Relaxed structures from a DFT study of 2H-WSe2 (P63/mmc) with Nb on 2% of the W sites (3.2×10²⁰ cm⁻³); bulk layered crystal, periodic array of neutral dopants, at the undoped r2SCAN+rVV10 lattice

They can include metastable forms, forms that only their symmetry keeps from distorting, and reference structures, such as a clean host or a free molecule. Many lattices were held, and may come from another functional.

A doped cell (1 Nb, 100 Se and 49 W atoms), relaxed in r2SCAN+rVV10 on the undoped crystal's lattice:
150
Lattice="0 0 13.1509 16.5001 0 0 8.2501 14.2895 0" pbc="T T T"
Se 1.648 0.951 1.626
Se 4.95 0.952 1.621
Se 8.25 0.952 1.621
Se 11.553 0.951 1.626
Se 14.85 0.99 1.604
Se 3.3 3.811 1.621
Se 6.6 3.811 1.621
Se 9.9 3.811 1.621
Se 13.197 3.822 1.619
Se 16.503 3.822 1.619
Se 4.95 6.669 1.621
Se 8.25 6.669 1.621
Se 11.552 6.67 1.618
Se 14.85 6.671 1.619
Se 18.148 6.67 1.618
Se 6.6 9.529 1.626
Se 9.908 9.518 1.619
Se 13.203 9.525 1.619
Se 16.498 9.525 1.619
Se 19.792 9.518 1.619
Se 8.282 12.366 1.604
Se 11.561 12.381 1.619
Se 14.85 12.382 1.618
Se 18.139 12.381 1.619
Se 21.418 12.366 1.604
W 3.299 1.905 3.288
W 6.6 1.905 3.288
W 9.901 1.905 3.288
W 13.199 1.922 3.288
W 16.501 1.922 3.288
W 4.949 4.764 3.288
W 8.251 4.764 3.288
W 11.549 4.77 3.288
W 14.85 4.77 3.288
W 18.151 4.77 3.288
W 6.6 7.622 3.288
W 9.905 7.617 3.288
W 13.202 7.622 3.288
W 16.498 7.622 3.288
W 19.795 7.617 3.288
W 8.264 10.47 3.288
W 11.556 10.476 3.288
W 14.85 10.477 3.288
W 18.145 10.476 3.288
W 21.436 10.47 3.288
W 9.915 13.329 3.288
W 13.206 13.335 3.288
W 16.494 13.335 3.288
W 19.785 13.329 3.288
Nb 23.1 13.337 3.288
Se 1.648 0.951 4.95
Se 11.553 0.951 4.95
Se 6.6 9.529 4.95
Se 4.95 0.952 4.955
Se 8.25 0.952 4.955
Se 14.85 0.99 4.971
Se 3.3 3.811 4.955
Se 6.6 3.811 4.955
Se 9.9 3.811 4.955
Se 13.197 3.822 4.956
Se 16.503 3.822 4.956
Se 4.95 6.669 4.955
Se 8.25 6.669 4.955
Se 11.552 6.67 4.957
Se 14.85 6.671 4.957
Se 18.148 6.67 4.957
Se 9.908 9.518 4.956
Se 13.203 9.525 4.957
Se 16.498 9.525 4.957
Se 19.792 9.518 4.956
Se 8.282 12.366 4.971
Se 11.561 12.381 4.956
Se 14.85 12.382 4.957
Se 18.139 12.381 4.956
Se 21.418 12.366 4.971
Se 3.3 1.905 8.194
Se 6.6 1.905 8.195
Se 9.901 1.905 8.194
Se 13.2 1.905 8.194
Se 16.5 1.905 8.194
Se 4.95 4.763 8.195
Se 8.25 4.763 8.195
Se 11.55 4.763 8.195
Se 14.85 4.762 8.195
Se 18.15 4.763 8.195
Se 6.6 7.622 8.194
Se 9.9 7.621 8.195
Se 13.2 7.621 8.195
Se 16.5 7.621 8.195
Se 19.801 7.621 8.195
Se 8.25 10.479 8.194
Se 11.549 10.479 8.195
Se 14.85 10.479 8.195
Se 18.151 10.479 8.195
Se 21.451 10.479 8.194
Se 9.899 13.337 8.194
Se 13.2 13.337 8.195
Se 16.5 13.337 8.195
Se 19.801 13.337 8.194
Se 23.1 13.337 8.193
W 1.65 0.953 9.863
W 4.95 0.953 9.863
W 8.25 0.953 9.863
W 11.55 0.953 9.863
W 14.85 0.952 9.863
W 3.3 3.81 9.863
W 6.6 3.811 9.863
W 9.9 3.81 9.863
W 13.2 3.81 9.863
W 16.5 3.81 9.863
W 4.95 6.668 9.863
W 8.25 6.668 9.863
W 11.55 6.668 9.863
W 14.85 6.668 9.863
W 18.151 6.668 9.863
W 6.6 9.527 9.863
W 9.899 9.527 9.863
W 13.2 9.527 9.863
W 16.5 9.527 9.863
W 19.801 9.527 9.863
W 8.25 12.384 9.863
W 11.549 12.385 9.863
W 14.85 12.385 9.863
W 18.151 12.385 9.863
W 21.451 12.384 9.863
Se 3.3 1.905 11.532
Se 6.6 1.905 11.532
Se 9.901 1.905 11.532
Se 13.2 1.905 11.532
Se 16.5 1.905 11.532
Se 4.95 4.763 11.532
Se 8.25 4.763 11.532
Se 11.55 4.763 11.531
Se 14.85 4.762 11.532
Se 18.15 4.763 11.531
Se 6.6 7.622 11.532
Se 9.9 7.621 11.531
Se 13.2 7.621 11.531
Se 16.5 7.621 11.531
Se 19.801 7.621 11.531
Se 8.25 10.479 11.532
Se 11.549 10.479 11.532
Se 14.85 10.479 11.531
Se 18.151 10.479 11.532
Se 21.451 10.479 11.532
Se 9.899 13.337 11.532
Se 13.2 13.337 11.531
Se 16.5 13.337 11.531
Se 19.801 13.337 11.532
Se 23.1 13.337 11.533
